Relaxed structures: CsPbCl2Br

A uniaxial stress strained CsPbCl2Br along [100]. Positive strain is tensile. The atoms and the rest of the lattice relaxed, so that the only stress is the imposed one.

CsPbCl2Br (P4/mmm), -1% uniaxial strain along [100], relaxed in PBEsol (VASP):
{"group": "Pmmm", "cell": {"a": 5.561, "b": 5.625, "c": 5.909}, "sites": [["Br", "1c", 0, 0, 0.5], ["Cl", "1b", 0.5, 0, 0], ["Cl", "1e", 0, 0.5, 0], ["Cs", "1h", 0.5, 0.5, 0.5], ["Pb", "1a", 0, 0, 0]]}

CsPbCl2Br (P4/mmm), -2% uniaxial strain along [100], relaxed in PBEsol (VASP):
{"group": "Pmmm", "cell": {"a": 5.505, "b": 5.633, "c": 5.915}, "sites": [["Br", "1c", 0, 0, 0.5], ["Cl", "1b", 0.5, 0, 0], ["Cl", "1e", 0, 0.5, 0], ["Cs", "1h", 0.5, 0.5, 0.5], ["Pb", "1a", 0, 0, 0]]}

CsPbCl2Br (P4/mmm), -3% uniaxial strain along [100], relaxed in PBEsol (VASP):
{"group": "Pmmm", "cell": {"a": 5.449, "b": 5.641, "c": 5.922}, "sites": [["Br", "1c", 0, 0, 0.5], ["Cl", "1b", 0.5, 0, 0], ["Cl", "1e", 0, 0.5, 0], ["Cs", "1h", 0.5, 0.5, 0.5], ["Pb", "1a", 0, 0, 0]]}

CsPbCl2Br (P4/mmm), -3% uniaxial strain along [100], other dimensions held, relaxed in PBEsol (VASP):
{"group": "Pmmm", "cell": {"a": 5.449, "b": 5.617, "c": 5.902}, "sites": [["Br", "1c", 0, 0, 0.5], ["Cl", "1b", 0.5, 0, 0], ["Cl", "1e", 0, 0.5, 0], ["Cs", "1h", 0.5, 0.5, 0.5], ["Pb", "1a", 0, 0, 0]]}
